Relaxed structures: LuAgSe2

In LuAgSe2, every Lu atom was replaced by Sc, Y, La or Er. Each began in the structure of LuAgSe2, and the atoms and the lattice relaxed within its symmetry.

ScAgSe2 (P212121), relaxed in r2SCAN (VASP):
{"group": "P2_12_12_1", "cell": {"a": 3.996, "b": 6.773, "c": 13.228}, "sites": [["Ag", "4a", 0.0242, 0.7872, 0.1192], ["Sc", "4a", 0.2251, 0.2806, 0.1301], ["Se", "4a", 0.2238, 0.4231, 0.7747], ["Se", "4a", 0.2299, 0.0283, 0.9691]]}

LaAgSe2 (P212121), relaxed in PBEsol (VASP):
{"group": "P2_12_12_1", "cell": {"a": 4.572, "b": 6.589, "c": 14.021}, "sites": [["Ag", "4a", 0.0264, 0.3154, 0.3709], ["La", "4a", 0.246, 0.3185, 0.1241], ["Se", "4a", 0.2473, 0.3752, 0.774], ["Se", "4a", 0.2477, 0.0149, 0.4807]]}

ScAgSe2 (P212121), held on the lattice of LuAgSe2, relaxed in r2SCAN (VASP):
{"group": "P2_12_12_1", "cell": {"a": 4.146, "b": 6.807, "c": 13.576}, "sites": [["Ag", "4a", 0.0096, 0.7913, 0.1175], ["Sc", "4a", 0.2361, 0.2828, 0.1302], ["Se", "4a", 0.2372, 0.4165, 0.7744], ["Se", "4a", 0.238, 0.0321, 0.9689]]}

ScAgSe2 (P212121), held on the lattice of LuAgSe2, relaxed in PBEsol (VASP):
{"group": "P2_12_12_1", "cell": {"a": 4.132, "b": 6.605, "c": 13.412}, "sites": [["Ag", "4a", 0.0142, 0.7898, 0.1245], ["Sc", "4a", 0.2154, 0.2872, 0.1285], ["Se", "4a", 0.2201, 0.4164, 0.7751], ["Se", "4a", 0.2234, 0.0232, 0.9698]]}
